Computed properties of Cd4Zn6Se3STe6 (Cm)

This crystal was built from Cd2Zn3S2Te3 (R3m; itself made from ZnTe by substitution) by replacing 75% of the S by Se in an ordered pattern.

The geometry is from r2SCAN (VASP, 450 eV cutoff) under symmetry constraints. Single-point runs followed with the hybrid HSE06 (VASP).

Computing times, on virtual CPUs of a shared Intel Xeon server
Method | k-points | One run
r2SCAN (VASP) | 5×3×5 | not given
r2SCAN (GPAW) | 5×3×5 | 53 min on 8 CPUs
HSE06 (VASP) | 3×2×3 | not given
One run is the wall time to compute the 20-atom cell from scratch, at fixed geometry with those k-points, plus any analysis of its bands, orbitals and charges, which differs between methods.

Spin-orbit coupling is left out of the properties listed below, though the crystal holds Te. The formation energy's elemental references include the S8 molecule.

The crystal is monoclinic (Cm). Its primitive cell in POSCAR format:
Cd4Zn6Se3STe6
1.0
-4.3054 0 0
0 7.4466 0.0041
2.1527 -1.2508 -17.6738
S Se Zn Cd Te
1 3 6 4 6
Direct
0.3238 0.7731 0.6476
0.8239 0.2745 0.6478
0.2239 0.0721 0.4477
0.7242 0.5766 0.4484
0.3414 0.4569 0.6829
0.8415 0.9372 0.6831
0.1548 0.0522 0.3096
0.655 0.5541 0.3099
0.0552 0.3518 0.1104
0.555 0.8539 0.11
0.4495 0.1491 0.8989
0.951 0.6479 0.9019
0.2513 0.7495 0.5027
0.7491 0.2497 0.4981
0.4161 0.4729 0.8322
0.9158 0.968 0.8317
0.1299 0.3776 0.2597
0.6295 0.878 0.2589
0.0301 0.6772 0.0601
0.5291 0.1776 0.0583

At 0 K, the machine-learned potential PET-MAD-S 1.6+D3(BJ) finds no imaginary vibration at the zone centre. Its r2SCAN energy of mixing from Cd2Zn3S2Te3 and Cd2Zn3Se2Te3 in the R3m structure is +6 meV/atom.

Property | Method and value
Band gap (eV) | r2SCAN gives 0.61, HSE06 gives 1.06
Formation energy (eV/atom) | r2SCAN gives −0.615
Volume per atom (Å³) | r2SCAN gives 28.33
Harmonic-mean electron mass (m_e) | r2SCAN gives 0.119

In r2SCAN the gap is direct in this ordered cell; the valence edge is mainly Te p. PBEsol in the program VASP disagrees on the band gap, giving 0.16 eV.